Relaxed structures: LiI

The outermost plane of I on both faces of a (110) film of LiI was replaced by H, Cl or Br. The film has 10 atoms in its cell. They relaxed, at the in-plane lattice that an earlier step gave it.

A (110) film of LiI, about 11 Å thick, relaxed in PBE (GPAW):
10
Lattice="4.2563 0 0 0 6.0193 0 0 0 21.5148" pbc="T T F"
I 2.128 0 6.429
Li 2.128 3.01 6.869
Li 0 0 8.379
I 0 3.01 8.632
I 2.128 0 10.757
Li 2.128 3.01 10.757
I 0 3.01 12.882
Li 0 0 13.136
Li 2.128 3.01 14.646
I 2.128 0 15.086

A (110) film of LiI, about 11 Å thick, with H for the outermost I, relaxed in PBE (GPAW):
10
Lattice="4.2563 0 0 0 6.0193 0 0 0 21.6478" pbc="T T F"
H 2.128 0 7.107
Li 2.128 3.01 7.077
Li 0 0 7.966
I 0 3.01 8.604
I 2.128 0 10.824
Li 2.128 3.01 10.824
I 0 3.01 13.044
Li 0 0 13.681
H 2.128 0 14.541
Li 2.128 3.01 14.571

A (110) film of LiI, about 11 Å thick, with Cl for the outermost I, relaxed in PBE (GPAW):
10
Lattice="4.2563 0 0 0 6.0193 0 0 0 21.6478" pbc="T T F"
Cl 2.128 0 6.844
Li 2.128 3.01 7.014
Li 0 0 8.138
I 0 3.01 8.63
I 2.128 0 10.824
Li 2.128 3.01 10.824
I 0 3.01 13.018
Li 0 0 13.51
Li 2.128 3.01 14.633
Cl 2.128 0 14.804

A (110) film of LiI, about 11 Å thick, with Br for the outermost I, relaxed in PBE (GPAW):
10
Lattice="4.2563 0 0 0 6.0193 0 0 0 21.6478" pbc="T T F"
Br 2.128 0 6.722
Li 2.128 3.01 6.984
Li 0 0 8.301
I 0 3.01 8.665
I 2.128 0 10.824
Li 2.128 3.01 10.824
I 0 3.01 12.983
Li 0 0 13.346
Li 2.128 3.01 14.664
Br 2.128 0 14.926
